Relaxed structures: NbCr2

In NbCr2, one Cr atom in 16 was replaced by Fe or Sb. All runs used one cell of 24 atoms, in which the atoms and the lattice relaxed.

NbCr2 (Fd-3m), relaxed in rMS-RPBEl (VASP):
{"group": "Fd-3m", "origin": 2, "cell": {"a": 6.891}, "sites": [["Cr", "16c", 0, 0, 0], ["Nb", "8b", 0.125, 0.125, 0.625]]}

Fe substituting for Cr in NbCr2 (Fd-3m), 1 in 16, relaxed in r2SCAN (our DFT code):
{"group": "R-3m", "cell": {"a": 9.723, "c": 12.036}, "sites": [["Cr", "9e", 0, 0.5, 0], ["Cr", "18g", 0, 0.2507, 0.5], ["Cr", "18h", 0.0824, 0.1648, 0.167], ["Fe", "3a", 0, 0, 0], ["Nb", "6c", 0, 0, 0.3755], ["Nb", "18h", 0.0004, 0.5002, 0.6257]]}

Fe substituting for Cr in NbCr2 (Fd-3m), 1 in 16, relaxed in PBEsol (our DFT code):
{"group": "R-3m", "cell": {"a": 9.665, "c": 11.954}, "sites": [["Cr", "9e", 0, 0.5, 0], ["Cr", "18g", 0, 0.2509, 0.5], ["Cr", "18h", 0.0825, 0.1651, 0.1669], ["Fe", "3a", 0, 0, 0], ["Nb", "6c", 0, 0, 0.3755], ["Nb", "18h", 0.0005, 0.5003, 0.6257]]}

Fe substituting for Cr in NbCr2 (Fd-3m), 1 in 16, relaxed in rMS-RPBEl (VASP):
{"group": "R-3m", "cell": {"a": 9.689, "c": 12.007}, "sites": [["Cr", "9e", 0, 0.5, 0], ["Cr", "18g", 0, 0.2508, 0.5], ["Cr", "18h", 0.0824, 0.1648, 0.1672], ["Fe", "3a", 0, 0, 0], ["Nb", "6c", 0, 0, 0.3754], ["Nb", "18h", 0.0007, 0.5004, 0.6258]]}

Fe substituting for Cr in NbCr2 (Fd-3m), 1 in 16, relaxed in HSE06 (our DFT code):
{"group": "R-3m", "cell": {"a": 9.649, "c": 11.989}, "sites": [["Cr", "9e", 0, 0.5, 0], ["Cr", "18g", 0, 0.2512, 0.5], ["Cr", "18h", 0.0815, 0.1629, 0.1677], ["Fe", "3a", 0, 0, 0], ["Nb", "6c", 0, 0, 0.3756], ["Nb", "18h", 0.0004, 0.5002, 0.6267]]}

Sb substituting for Cr in NbCr2 (Fd-3m), 1 in 16, relaxed in r2SCAN (our DFT code):
{"group": "R-3m", "cell": {"a": 9.808, "c": 12.211}, "sites": [["Cr", "9e", 0, 0.5, 0], ["Cr", "18g", 0, 0.2478, 0.5], ["Cr", "18h", 0.088, 0.1759, 0.1757], ["Nb", "6c", 0, 0, 0.3767], ["Nb", "18h", 0.0041, 0.5021, 0.3758], ["Sb", "3a", 0, 0, 0]]}

Sb substituting for Cr in NbCr2 (Fd-3m), 1 in 16, relaxed in PBEsol (our DFT code):
{"group": "R-3m", "cell": {"a": 9.75, "c": 12.12}, "sites": [["Cr", "9e", 0, 0.5, 0], ["Cr", "18g", 0, 0.248, 0.5], ["Cr", "18h", 0.0876, 0.1752, 0.1758], ["Nb", "6c", 0, 0, 0.3767], ["Nb", "18h", 0.0039, 0.502, 0.3758], ["Sb", "3a", 0, 0, 0]]}

Sb substituting for Cr in NbCr2 (Fd-3m), 1 in 16, relaxed in rMS-RPBEl (VASP):
{"group": "R-3m", "cell": {"a": 9.775, "c": 12.177}, "sites": [["Cr", "9e", 0, 0.5, 0], ["Cr", "18g", 0, 0.2477, 0.5], ["Cr", "18h", 0.0884, 0.1768, 0.1759], ["Nb", "6c", 0, 0, 0.3767], ["Nb", "18h", 0.0042, 0.5021, 0.3758], ["Sb", "3a", 0, 0, 0]]}

Sb substituting for Cr in NbCr2 (Fd-3m), 1 in 16, relaxed in HSE06 (our DFT code):
{"group": "R-3m", "cell": {"a": 9.733, "c": 12.176}, "sites": [["Cr", "9e", 0, 0.5, 0], ["Cr", "18g", 0, 0.2472, 0.5], ["Cr", "18h", 0.0893, 0.1786, 0.1755], ["Nb", "6c", 0, 0, 0.3768], ["Nb", "18h", 0.0049, 0.5025, 0.3756], ["Sb", "3a", 0, 0, 0]]}
